Computed properties of Ti2Ir2Co2ZnGa (P-4m2)

The starting structure is a calculated one from the Open Quantum Materials Database.

Structure relaxed by r2SCAN in our DFT code. Relaxed separately: PBEsol (our DFT code) and the machine-learned potential PET-OMat-S.

Computing times, on virtual CPUs of a shared AMD EPYC server
Method | k-points | One run
r2SCAN (our DFT code) | 9×9×6 | 2.7 min on 1 CPU
PBEsol (our DFT code) | 9×9×6 | 98 s on 1 CPU
r2SCAN+SOC (VASP) | 9×9×6 | not given
OFR2 (VASP) | 9×9×6 | not given
r2SCAN+rVV10 (our DFT code) | 9×9×6 | 2.5 min on 1 CPU
PET-OMat-S | n/a | under 1 s on 1 CPU
PBEsol+DMFT (w2dynamics) | 10×10×8 | not given
One run is the wall time to compute the 8-atom cell from scratch, at fixed geometry with those k-points, plus any analysis of its bands, orbitals and charges, which differs between methods. DMFT's k-points and times are for primitive cells, which can have fewer atoms, and one run covers its bands and all the iterations of its loop.

r2SCAN tends to overstate a metal's moments. The density of states is a broadened average over interpolated bands, and can be 20% or more from the value at the Fermi level itself. Bulk Ti2Ir2Co2ZnGa was computed with parallel spins. At its relaxed geometry under PBEsol, the lower of two antiparallel starts ends within 15 meV per magnetic atom, so the true order is left open. That test may not hold for r2SCAN, which finds much larger moments.

The crystal is tetragonal (P-4m2). Its primitive cell in POSCAR format:
Ti2Ir2Co2ZnGa
1.0
4.2398 0 0
0 4.2398 0
0 0 5.9605
Ti Co Zn Ga Ir
2 2 1 1 2
Direct
0 0 0
0.5 0.5 0.5
0 0.5 0.2491
0.5 0 0.7509
0.5 0.5 0
0 0 0.5
0 0.5 0.7475
0.5 0 0.2525

Formation energy (eV/atom): r2SCAN gives −0.643, PBEsol gives −0.598, PET-OMat-S gives −0.598
Spin moment per atom (μB): r2SCAN gives 0.15, PBEsol gives 0.13
Volume per atom (Å³): r2SCAN gives 13.39, PBEsol gives 13.07, PET-OMat-S gives 13.54
Bulk modulus (GPa): r2SCAN gives 201, PBEsol gives 223, PET-OMat-S gives 197
Density of states at E_F (states/eV per atom): r2SCAN gives 0.33, PBEsol gives 0.42

It has no band gap in r2SCAN. The hybrid HSE06 in our DFT code has no result, as its electronic state failed the program's own checks. Dynamical mean-field theory (PBEsol+DMFT in w2dynamics; U = 7.3 eV and J = 0.88 eV on Co d; U = 3.7 eV and J = 0.57 eV on Ti d) describes the paramagnet at 600 K. Such results depend on U and J. The paramagnet is a Fermi liquid. It has a mass enhancement of 1.7 and no large unscreened d moment.

At 0 K, PBEsol finds no imaginary vibration at the zone centre.